Relaxed structures: Sr3Sn2O7

In Sr3Sn2O7, one Sr atom in 12 (5-fold site) was replaced by K or Ba. All runs used one cell of 48 atoms, in which the atoms and the lattice relaxed.

Sr3Sn2O7 (Cmcm), relaxed in r2SCAN+D3(BJ):
{"group": "Cmcm", "cell": {"a": 20.476, "b": 5.781, "c": 5.702}, "sites": [["O", "4c", 0, 0.3165, 0.75], ["O", "8e", 0.0842, 0, 0], ["O", "8e", 0.1103, 0.5, 0], ["O", "8g", 0.1972, 0.1964, 0.75], ["Sn", "8g", 0.0985, 0.251, 0.75], ["Sr", "4c", 0, 0.247, 0.25], ["Sr", "8g", 0.1868, 0.2388, 0.25]]}

K substituting for Sr (5-fold site) in Sr3Sn2O7 (Cmcm), 1 in 12, spin-polarized, relaxed in r2SCAN:
48
Lattice="-0.0001 5.7999 -5.7405 -0.0001 5.7999 5.7405 10.2719 -2.9001 0" pbc="T T T"
Sn 2.022 4.347 -4.305
Sr 6.461 4.277 -4.305
O 4.061 4.631 -4.305
K 0.001 7.246 -4.305
O 2.256 2.887 -2.882
O 8.45 2.837 -2.808
O 1.828 5.738 -2.81
O 8.022 5.824 -2.848
Sr 6.449 1.527 -1.452
O 0 1.804 -1.538
Sr 3.824 4.427 -1.451
O 4.05 1.181 -1.439
Sn 2.019 1.457 -1.429
O 6.221 4.08 -1.443
Sr 0 4.37 -1.428
Sn 8.252 4.357 -1.442
O 4.05 6.981 -1.431
Sn 2.019 7.257 -1.441
Sr 6.449 7.327 -1.418
O 0 7.604 -1.332
O 1.828 -0.062 -0.061
O 8.45 8.637 -0.062
O 8.022 0.024 -0.023
O 2.25 2.923 -0.022
O 8.478 2.907 0.01
O 1.787 5.807 0.009
O 8.015 5.785 0.012
O 2.256 8.687 0.011
O 10.27 1.244 1.435
Sr 3.809 1.374 1.435
Sn 8.236 1.437 1.435
O 6.209 1.725 1.435
Sn 2.032 4.337 1.435
Sr 6.45 4.276 1.435
Sr 10.27 4.311 1.435
O 4.054 4.629 1.435
Sr 3.822 7.178 1.435
Sn 8.254 7.247 1.435
O 6.219 7.534 1.435
O 0.001 9.777 1.435
O 2.25 2.923 2.893
O 8.478 2.907 2.86
O 1.787 5.807 2.861
O 8.015 5.785 2.858
O 6.221 4.08 4.313
Sr 0 4.37 4.298
Sr 3.824 4.427 4.321
Sn 8.252 4.357 4.313

K substituting for Sr (5-fold site) in Sr3Sn2O7 (Cmcm), 1 in 12, spin-polarized, relaxed in PBEsol:
48
Lattice="-0.0001 5.8179 -5.7325 -0.0001 5.8179 5.7325 10.1995 -2.9092 0" pbc="T T T"
Sr 6.408 4.28 -4.299
Sn 2.016 4.358 -4.299
O 4.046 4.699 -4.299
K 0.001 7.255 -4.299
O 2.308 2.895 -2.879
O 8.427 2.836 -2.794
O 1.779 5.746 -2.796
O 7.894 5.839 -2.846
Sr 6.398 1.546 -1.453
O 0 1.885 -1.542
Sr 3.802 4.455 -1.451
O 4.036 1.132 -1.441
Sn 2.013 1.465 -1.429
O 6.164 4.041 -1.438
Sr 0 4.404 -1.419
Sn 8.186 4.373 -1.439
O 4.035 6.95 -1.426
Sn 2.013 7.282 -1.438
Sr 6.398 7.364 -1.413
O 0 7.703 -1.324
O 1.78 -0.072 -0.071
O 8.427 8.654 -0.072
O 7.894 0.021 -0.02
O 2.306 2.928 -0.02
O 8.466 2.918 0.012
O 1.726 5.827 0.011
O 7.89 5.802 0.013
O 2.308 8.713 0.013
O 10.198 1.165 1.433
Sr 3.792 1.368 1.433
Sn 8.171 1.441 1.433
O 6.153 1.784 1.433
Sn 2.024 4.349 1.433
Sr 6.397 4.275 1.433
Sr 10.198 4.312 1.433
O 4.037 4.696 1.433
Sr 3.802 7.186 1.433
Sn 8.187 7.267 1.433
O 6.162 7.611 1.433
O 0.001 9.749 1.433
O 2.306 2.928 2.886
O 8.466 2.918 2.854
O 1.726 5.827 2.855
O 7.89 5.802 2.853
O 6.164 4.041 4.304
Sr 0 4.404 4.286
Sn 8.186 4.373 4.306
Sr 3.802 4.455 4.317

K substituting for Sr (5-fold site) in Sr3Sn2O7 (Cmcm), 1 in 12, spin-polarized, relaxed in r2SCAN+D3(BJ):
48
Lattice="-0.0001 5.7828 -5.7199 -0.0001 5.7828 5.7199 10.2409 -2.8916 0" pbc="T T T"
Sn 2.016 4.335 -4.29
Sr 6.44 4.265 -4.29
O 4.052 4.619 -4.29
K 0 7.226 -4.29
O 2.251 2.879 -2.871
O 8.43 2.829 -2.799
O 1.818 5.722 -2.8
O 7.998 5.807 -2.838
O 0 1.802 -1.533
O 4.042 1.176 -1.432
Sn 2.013 1.452 -1.424
Sr 6.427 1.522 -1.446
O 6.199 4.067 -1.439
Sn 8.227 4.343 -1.437
Sr 0 4.357 -1.423
Sr 3.814 4.413 -1.446
O 4.041 6.959 -1.428
Sn 2.013 7.235 -1.436
Sr 6.427 7.304 -1.414
O 0 7.585 -1.327
O 1.818 -0.061 -0.06
O 8.429 8.612 -0.061
O 7.998 0.024 -0.022
O 2.244 2.914 -0.022
O 8.455 2.899 0.01
O 1.779 5.79 0.009
O 7.989 5.768 0.012
O 2.251 8.662 0.011
O 10.239 1.237 1.43
Sr 3.798 1.371 1.43
Sn 8.21 1.433 1.43
O 6.186 1.72 1.43
Sn 2.027 4.325 1.43
Sr 6.43 4.264 1.43
Sr 10.239 4.299 1.43
O 4.046 4.616 1.43
Sr 3.812 7.158 1.43
Sn 8.229 7.226 1.43
O 6.197 7.514 1.43
O 0.001 9.744 1.43
O 7.989 5.768 2.848
O 2.244 2.914 2.882
O 8.455 2.899 2.85
O 1.779 5.79 2.851
O 6.199 4.067 4.299
Sn 8.227 4.343 4.297
Sr 0 4.357 4.282
Sr 3.814 4.413 4.306

Ba substituting for Sr (5-fold site) in Sr3Sn2O7 (Cmcm), 1 in 12, relaxed in r2SCAN:
48
Lattice="0 5.8073 -5.7404 0 5.8073 5.7404 10.2941 -2.9036 0" pbc="T T T"
Sn 2.039 4.337 -4.305
Sr 6.444 4.284 -4.305
O 4.064 4.653 -4.305
O 2.27 2.895 -2.877
O 8.052 5.811 -2.868
O 8.496 2.862 -2.831
O 1.8 5.766 -2.831
O 0 1.811 -1.475
O 4.064 1.164 -1.432
Sn 2.04 1.459 -1.445
Sr 6.455 1.526 -1.443
O 6.23 4.068 -1.441
Sr 0 4.374 -1.423
Sr 3.839 4.43 -1.442
Sn 8.254 4.362 -1.426
O 4.064 6.972 -1.438
Sn 2.04 7.266 -1.425
Sr 6.455 7.333 -1.427
O 0 7.619 -1.396
O 1.8 -0.041 -0.039
O 8.052 0.004 -0.003
O 2.242 2.907 -0.003
O 8.524 2.91 0.004
O 1.768 5.813 0.003
O 8.024 5.798 0.007
O 2.27 8.702 0.007
O 8.496 8.669 -0.04
Sr 3.849 1.381 1.435
Ba 0 1.455 1.435
Sn 8.252 1.457 1.435
O 6.231 1.746 1.435
O 0 4.096 1.435
Sr 6.447 4.286 1.435
Sn 2.041 4.361 1.435
O 4.061 4.649 1.435
Sr 0 7.228 1.435
Sr 3.848 7.189 1.435
Sn 8.256 7.241 1.435
O 6.233 7.557 1.435
O 0 9.81 1.435
O 2.242 2.907 2.873
O 8.524 2.91 2.866
O 1.768 5.813 2.867
O 8.024 5.798 2.863
O 6.23 4.068 4.311
Sr 0 4.374 4.294
Sr 3.839 4.43 4.312
Sn 8.254 4.362 4.296

Ba substituting for Sr (5-fold site) in Sr3Sn2O7 (Cmcm), 1 in 12, relaxed in PBEsol:
48
Lattice="0 5.8215 -5.7321 0 5.8215 5.7321 10.2222 -2.9108 0" pbc="T T T"
Sn 2.029 4.345 -4.299
Sr 6.391 4.288 -4.299
O 4.047 4.715 -4.299
O 2.325 2.901 -2.873
O 7.942 5.824 -2.867
O 8.482 2.864 -2.822
O 1.744 5.775 -2.823
O 0 1.878 -1.476
O 4.05 1.12 -1.423
Sn 2.033 1.464 -1.442
Sr 6.406 1.54 -1.443
O 6.172 4.031 -1.448
Sr 0 4.402 -1.416
Sn 8.189 4.375 -1.425
Sr 3.817 4.451 -1.444
O 4.05 6.941 -1.443
Sn 2.033 7.286 -1.424
Sr 6.406 7.361 -1.423
O 0 7.699 -1.39
O 1.744 -0.046 -0.043
O 7.942 0.002 0.001
O 2.28 2.912 0
O 8.501 2.919 0.005
O 1.717 5.829 0.004
O 7.897 5.811 0.007
O 2.325 8.722 0.007
O 8.482 8.685 -0.044
Sr 3.826 1.375 1.433
Ba 0 1.456 1.433
Sn 8.184 1.461 1.433
O 6.171 1.794 1.433
O 0 4.056 1.433
Sr 6.397 4.285 1.433
Sn 2.038 4.372 1.433
O 4.049 4.706 1.433
Sr 0 7.225 1.433
Sr 3.83 7.198 1.433
Sn 8.193 7.256 1.433
O 6.177 7.627 1.433
O 0 9.76 1.433
O 2.28 2.912 2.866
O 8.501 2.919 2.861
O 1.717 5.829 2.862
O 7.897 5.811 2.859
O 6.172 4.031 4.314
Sr 0 4.402 4.282
Sn 8.189 4.375 4.291
Sr 3.817 4.451 4.31

Ba substituting for Sr (5-fold site) in Sr3Sn2O7 (Cmcm), 1 in 12, relaxed in r2SCAN+D3(BJ):
48
Lattice="0 5.7894 -5.7205 0 5.7894 5.7205 10.2629 -2.8947 0" pbc="T T T"
Sn 2.033 4.324 -4.29
Sr 6.423 4.274 -4.29
O 4.055 4.641 -4.29
O 2.265 2.886 -2.867
O 8.03 5.794 -2.857
O 8.473 2.853 -2.821
O 1.792 5.748 -2.821
O 0 1.804 -1.474
O 4.056 1.161 -1.424
Sn 2.034 1.454 -1.44
Sr 6.435 1.52 -1.438
O 6.207 4.056 -1.439
Sn 8.229 4.348 -1.421
Sr 0 4.36 -1.418
Sr 3.828 4.414 -1.438
O 4.056 6.951 -1.436
Sn 2.034 7.243 -1.42
Sr 6.435 7.309 -1.422
O 0 7.594 -1.386
O 1.792 -0.041 -0.039
O 8.03 0.004 -0.003
O 2.232 2.899 -0.003
O 8.496 2.901 0.004
O 1.765 5.795 0.004
O 7.998 5.78 0.007
O 8.473 8.642 -0.04
O 2.265 8.675 0.007
Sr 3.838 1.378 1.43
Ba 0 1.453 1.43
Sn 8.226 1.453 1.43
O 6.207 1.737 1.43
O 0 4.088 1.43
Sn 2.037 4.348 1.43
Sr 6.427 4.273 1.43
O 4.054 4.632 1.43
Sr 0 7.204 1.43
Sr 3.838 7.168 1.43
Sn 8.231 7.219 1.43
O 6.21 7.536 1.43
O 0 9.775 1.43
O 2.232 2.899 2.863
O 8.496 2.901 2.856
O 1.765 5.795 2.857
O 7.998 5.78 2.853
O 6.207 4.056 4.299
Sn 8.229 4.348 4.281
Sr 0 4.36 4.279
Sr 3.828 4.414 4.298
